Relaxed structures: BaSr2Ru3O9

In BaSr2Ru3O9, every Ru atom was replaced by Nb or Hf. Each began in the structure of BaSr2Ru3O9, and the atoms and the lattice relaxed within its symmetry.

BaSr2Hf3O9 (P4/mmm), held on the lattice of BaSr2Ru3O9, relaxed in PBEsol (VASP):
{"group": "P4/mmm", "cell": {"a": 3.941, "c": 11.785}, "sites": [["Ba", "1d", 0.5, 0.5, 0.5], ["Hf", "1a", 0, 0, 0], ["Hf", "2g", 0, 0, 0.331], ["O", "1b", 0, 0, 0.5], ["O", "2f", 0, 0.5, 0], ["O", "2g", 0, 0, 0.1657], ["O", "4i", 0, 0.5, 0.3268], ["Sr", "2h", 0.5, 0.5, 0.1646]]}
